Relaxed structures: TiNbMo2

One point defect at a time was put into TiNbMo2: Nb-on-Ti antisite; Ti-on-Mo antisite (next to 4 Mo and 4 Ti). The perfect cell has 32 atoms. Its lattice was held, and the atoms relaxed.

TiNbMo2 (F-43m), relaxed in PBEsol:
{"group": "F-43m", "cell": {"a": 6.322}, "sites": [["Mo", "4b", 0, 0, 0.5], ["Mo", "4c", 0.25, 0.25, 0.25], ["Nb", "4d", 0.25, 0.25, 0.75], ["Ti", "4a", 0, 0, 0]]}

TiNbMo2 (F-43m), relaxed in r2SCAN+SOC:
{"group": "F-43m", "cell": {"a": 6.374}, "sites": [["Mo", "4b", 0, 0, 0.5], ["Mo", "4c", 0.25, 0.25, 0.25], ["Nb", "4d", 0.25, 0.25, 0.75], ["Ti", "4a", 0, 0, 0]]}

A neutral Nb-on-Ti antisite in TiNbMo2 (F-43m), 32-atom cell, relaxed in r2SCAN:
{"group": "F-43m", "cell": {"a": 12.749}, "sites": [["Mo", "4c", 0.25, 0.25, 0.25], ["Mo", "4d", 0.25, 0.25, 0.75], ["Mo", "16e", 0.1248, 0.1248, 0.8752], ["Mo", "16e", 0.125, 0.125, 0.375], ["Mo", "24f", 0, 0, 0.2524], ["Nb", "4a", 0, 0, 0], ["Nb", "16e", 0.1248, 0.1248, 0.1248], ["Nb", "16e", 0.1253, 0.1253, 0.6253], ["Ti", "4b", 0, 0, 0.5], ["Ti", "24g", 0, 0.25, 0.25]]}

A neutral Nb-on-Ti antisite in TiNbMo2 (F-43m), 32-atom cell, relaxed in PBEsol:
{"group": "F-43m", "cell": {"a": 12.643}, "sites": [["Mo", "4c", 0.25, 0.25, 0.25], ["Mo", "4d", 0.25, 0.25, 0.75], ["Mo", "16e", 0.125, 0.125, 0.875], ["Mo", "16e", 0.125, 0.125, 0.375], ["Mo", "24f", 0, 0, 0.2521], ["Nb", "4a", 0, 0, 0], ["Nb", "16e", 0.1249, 0.1249, 0.1249], ["Nb", "16e", 0.1252, 0.1252, 0.6252], ["Ti", "4b", 0, 0, 0.5], ["Ti", "24g", 0, 0.25, 0.75]]}

A neutral Nb-on-Ti antisite in TiNbMo2 (F-43m), 32-atom cell, relaxed in r2SCAN+SOC:
{"group": "F-43m", "cell": {"a": 12.749}, "sites": [["Mo", "4c", 0.25, 0.25, 0.25], ["Mo", "4d", 0.25, 0.25, 0.75], ["Mo", "16e", 0.1248, 0.1248, 0.8752], ["Mo", "16e", 0.125, 0.125, 0.375], ["Mo", "24f", 0, 0, 0.2524], ["Nb", "4a", 0, 0, 0], ["Nb", "16e", 0.1248, 0.1248, 0.1248], ["Nb", "16e", 0.1253, 0.1253, 0.6253], ["Ti", "4b", 0, 0, 0.5], ["Ti", "24g", 0.0001, 0.25, 0.25]]}

A neutral Ti-on-Mo antisite (next to 4 Mo and 4 Ti) in TiNbMo2 (F-43m), 32-atom cell, relaxed in r2SCAN:
{"group": "F-43m", "cell": {"a": 12.749}, "sites": [["Mo", "4b", 0, 0, 0.5], ["Mo", "16e", 0.125, 0.125, 0.375], ["Mo", "16e", 0.1264, 0.1264, 0.8736], ["Mo", "24g", 0.0003, 0.25, 0.25], ["Nb", "4c", 0.25, 0.25, 0.25], ["Nb", "4d", 0.25, 0.25, 0.75], ["Nb", "24f", 0, 0, 0.2473], ["Ti", "4a", 0, 0, 0], ["Ti", "16e", 0.1241, 0.1241, 0.6241], ["Ti", "16e", 0.1267, 0.1267, 0.1267]]}

A neutral Ti-on-Mo antisite (next to 4 Mo and 4 Ti) in TiNbMo2 (F-43m), 32-atom cell, relaxed in PBEsol:
{"group": "F-43m", "cell": {"a": 12.643}, "sites": [["Mo", "4b", 0, 0, 0.5], ["Mo", "16e", 0.125, 0.125, 0.375], ["Mo", "16e", 0.1263, 0.1263, 0.8737], ["Mo", "24g", 0.0003, 0.25, 0.25], ["Nb", "4c", 0.25, 0.25, 0.25], ["Nb", "4d", 0.25, 0.25, 0.75], ["Nb", "24f", 0, 0, 0.2477], ["Ti", "4a", 0, 0, 0], ["Ti", "16e", 0.1242, 0.1242, 0.6242], ["Ti", "16e", 0.1265, 0.1265, 0.1265]]}

A neutral Ti-on-Mo antisite (next to 4 Mo and 4 Ti) in TiNbMo2 (F-43m), 32-atom cell, relaxed in r2SCAN+SOC:
{"group": "F-43m", "cell": {"a": 12.749}, "sites": [["Mo", "4b", 0, 0, 0.5], ["Mo", "16e", 0.125, 0.125, 0.375], ["Mo", "16e", 0.1264, 0.1264, 0.8736], ["Mo", "24g", 0.0003, 0.25, 0.25], ["Nb", "4c", 0.25, 0.25, 0.25], ["Nb", "4d", 0.25, 0.25, 0.75], ["Nb", "24f", 0, 0, 0.2473], ["Ti", "4a", 0, 0, 0], ["Ti", "16e", 0.124, 0.124, 0.624], ["Ti", "16e", 0.1266, 0.1266, 0.1266]]}
